Relaxed structures: HfTiSn2S8

One point defect at a time was put into HfTiSn2S8: S vacancy (next to 2 Sn and 1 Ti); Hf-on-Sn antisite. The perfect cell has 24 atoms. Its lattice was held, and the atoms relaxed.

A neutral S vacancy (next to 2 Sn and 1 Ti) in HfTiSn2S8 (C2/m), 24-atom cell, spin-polarized, relaxed in PBE (GPAW):
23
Lattice="-7.4146 0 0 3.7073 -3.6564 -5.3025 3.7073 -10.682 5.1103" pbc="T T T"
S 0 -7.256 -2.78
S 3.707 -7.303 -2.571
Sn -1.938 -5.524 -2.624
Sn 1.938 -5.524 -2.624
S -3.707 -3.556 -2.558
S 2 -12.666 -0.171
S 5.414 -12.666 -0.171
Hf 3.707 -10.779 -0.104
S -1.963 -8.883 -0.102
S 1.963 -8.883 -0.102
Ti -3.707 -7.162 -0.076
S -1.943 -5.411 -0.038
S 1.943 -5.411 -0.038
Hf -3.707 -3.57 -0.035
S -5.408 -1.646 0.065
S -2.007 -1.646 0.065
S 0 -10.741 2.426
S -3.707 -7.069 2.413
S 3.707 -10.733 2.453
Sn -1.883 -8.859 2.489
Sn 1.883 -8.859 2.489
S 0 -7.088 2.598
Ti 0 -10.704 4.694

A neutral Hf-on-Sn antisite in HfTiSn2S8 (C2/m), 24-atom cell, relaxed in PBE (GPAW):
24
Lattice="-7.4146 0 0 3.7073 -3.6564 -5.3025 3.7073 -10.682 5.1103" pbc="T T T"
Ti -0.053 -3.607 -5.194
S -0.026 -7.214 -2.78
S -0.033 -3.619 -2.768
Hf -1.854 -5.413 -2.699
Sn 1.854 -5.413 -2.699
S 3.741 -7.206 -2.63
S -3.682 -3.612 -2.619
S 5.443 -12.608 -0.157
Ti 3.76 -7.218 -0.205
S 1.937 -12.588 -0.15
Hf 3.707 -10.754 -0.144
S -1.937 -8.919 -0.139
S 1.972 -8.899 -0.131
S 1.979 -5.467 -0.108
S -1.936 -5.443 -0.135
Hf -3.707 -3.585 -0.048
S -5.479 -1.726 0.038
S -1.979 -1.702 0.012
S -3.705 -7.155 2.354
S 3.71 -10.726 2.455
Sn -1.854 -8.926 2.507
Sn 1.854 -8.926 2.507
S -0.003 -7.125 2.56
S -0.002 -10.696 2.661
